Monoclinic Na3Cr2FeO6 from first principles

The starting structure is that of Li3Cr2FeO6 (C2/m), with Li replaced by Na.

VASP relaxed the atoms and the lattice in PBE+U, with PBE PAW potentials (O, Na_pv, Cr_pv, Fe_pv), a 520 eV cutoff, Gaussian smearing of 0.05 eV, U = 3.7 eV on Cr d, U = 5.3 eV on Fe d and 8×4×2 k-points along the computed cell's own vectors. r2SCAN was run once at that geometry, with no U, from the same starting spins. Its potential for Cr has the 3p shell in the core. The spins are collinear and spin–orbit coupling is left out, so no moment has an orbital part. An atom's moment is the part within a sphere round it, so the atoms' moments needn't add up to the cell's. In a test, such moments on V to Ni lay typically 0.2 to 0.4 μB from measured ordered moments. In a test, a search of spin orders like the one below ended with antiparallel spins for three in four known antiferromagnets, and with parallel ones for seven in eight ferromagnets.

Computing times, on virtual CPUs of a shared Intel Xeon server
Method | k-points | Work | Runs | Total CPU time
PBE+U (VASP) | 8×4×2 | 1 cell of 24 atoms, relaxed | 8 | 3.5 h
r2SCAN (VASP) | 8×4×2 | 1 cell of 24 atoms, fixed geometry | 1 | 79 min
A total includes any relaxation, mostly from another method's geometry, and further runs for band edges, spin states, other properties or references, whose cells and meshes can differ.

The PBE+U formation energy is against the pure elements, each relaxed by the same method but with no U on Cr or Fe. It includes the fitted corrections of Wang et al. (2021) that the Materials Project uses: −0.687 eV for each O, −1.999 eV for each Cr and −2.256 eV for each Fe. In a test on known compounds, such values lay typically 0.05 eV per atom from measured enthalpies, and over 0.18 in one case of ten. It doesn't show whether the crystal is stable against other compounds.

Property | Method and value
Net spin moment of the 24-atom cell | PBE+U gives 0.00 μB, r2SCAN gives 0.00 μB
Formation energy | PBE+U gives −2.113 eV/atom
Volume | PBE+U gives 10.81 Å³ per atom

In PBE+U the state given has antiparallel spins that cancel, and a gap at the computed k-points. Its spins started with sizes of 4 μB on Cr and 5 μB on Fe. The cell was doubled to hold this order. The crystal was first relaxed from a start with parallel spins, and two other patterns of signs were then tried at that geometry. The lower lay 18 meV per atom of Cr or Fe below the first state, so it was relaxed in its turn and is the one given. The first had parallel spins, with a net moment of 22.00 μB for this cell. An order that wasn't tried may lie lower. The relaxation kept the symmetry of the atoms and their starting spins. Any distortions of under 0.02 Å were then averaged out.

The crystal is monoclinic (C2/m). Its 24-atom cell in extended XYZ format, in Å:
24
Lattice="0 3.047 0 -1.7283 0 6.1974 12.173 0 5.625" pbc="T T T"
O 4.109 1.523 2.198
O 0.655 0 6.43
O 1.114 0 3.714
O -1.09 1.523 4.483
O 4.584 0 7.626
O 2.839 1.523 5.679
O 9.331 0 8.109
O 7.606 1.523 6.144
O 6.336 1.523 9.625
O 5.861 0 4.197
O 11.535 1.523 7.339
O 9.79 0 5.392
Na 0 0 0
Na 3.481 0 3.943
Na 1.741 1.523 1.968
Na 5.222 1.523 5.911
Na 8.703 1.523 9.855
Na 6.964 0 7.879
Cr 2.615 0 7.036
Cr 0.879 1.523 5.073
Cr 9.566 1.523 6.749
Cr 7.829 0 4.787
Fe -0.864 0 3.099
Fe 6.086 1.523 2.812

Spin moments in μB, in the same order of atoms:
PBE+U: −0.11 0.01 0.11 0.19 −0.19 −0.01 0.11 −0.01 −0.11 −0.19 0.19 0.01 0.00 0.00 0.00 0.00 0.00 0.00 2.94 −2.94 −2.94 2.94 4.27 −4.27
r2SCAN: −0.11 0.00 0.11 0.22 −0.22 0.00 0.11 0.00 −0.11 −0.22 0.22 0.00 0.00 0.00 0.00 0.00 0.00 0.00 2.87 −2.87 −2.87 2.87 4.10 −4.10